Computed properties of Zr5SSe4Te5 (P3m1)

Zr5SSe4Te5 was derived from Pt5SSe4Te5 (P3m1; itself made from PtSe2 by substitution) by replacing Pt by Zr.

How was it computed?
VASP relaxed the cell in r2SCAN+rVV10, with PBE PAW potentials (S, Se, Zr_sv, Te), a 450 eV cutoff, Gaussian smearing of 0.1 eV. That geometry also served for the hybrid HSE06 (VASP). A copy was also relaxed with rev-vdW-DF2 (VASP).

Computing times, on virtual CPUs of a shared AMD EPYC server
Method | k-points | One run
r2SCAN+rVV10 (VASP) | 9×9×1 | 2.9 min on 12 CPUs
rev-vdW-DF2 (VASP) | 9×9×1 | 79 s on 8 CPUs
HSE06 (VASP) | 10×10×1 | 70 min on 16 CPUs
One run is the wall time to compute the 15-atom cell from scratch, at fixed geometry with those k-points, plus any analysis of its bands, orbitals and charges, which differs between methods. HSE06 (VASP) takes its exact exchange from every second k-point along each axis.

The cell's proportions changed by 32% as it relaxed. The formation energy's elemental references include the S8 molecule. HSE06 tends to make a metal's bands too wide and its moments too large, so a GGA is often nearer to measurement. The density of states is a broadened average over interpolated bands, and can be 20% or more from the value at the Fermi level itself.

What does the calculation predict?
Formation energy (eV/atom): r2SCAN+rVV10 gives −1.329, rev-vdW-DF2 gives −1.156
Volume per atom (Å³): r2SCAN+rVV10 gives 27.96, rev-vdW-DF2 gives 27.09
Density of states within 0.4 eV of E_F (states/eV per atom): r2SCAN+rVV10 gives 0.26, HSE06 gives 0.19, rev-vdW-DF2 gives 0.32

It has no band gap in r2SCAN+rVV10, and the states at the Fermi level are mainly Zr d. It has none in HSE06 either.

Where are the atoms?
Trigonal, P3m1 (No. 156), with a = 3.865 Å, c = 32.417 Å
S 1a (0, 0, 0.1609)
Se 1a (0, 0, 0.3442), 1c (2/3, 1/3, 1/4), 1c (2/3, 1/3, 0.4391), 1c (2/3, 1/3, 0.8537)
Te 1c (2/3, 1/3, 0.0638), 1a (0, 0, 0.5364), 1a (0, 0, 0.7501), 1c (2/3, 1/3, 0.6495), 1a (0, 0, 0.9508)
Zr 1b (1/3, 2/3, 0.0073), 1b (1/3, 2/3, 0.2018), 1b (1/3, 2/3, 0.3916), 1b (1/3, 2/3, 0.5930), 1b (1/3, 2/3, 0.8077)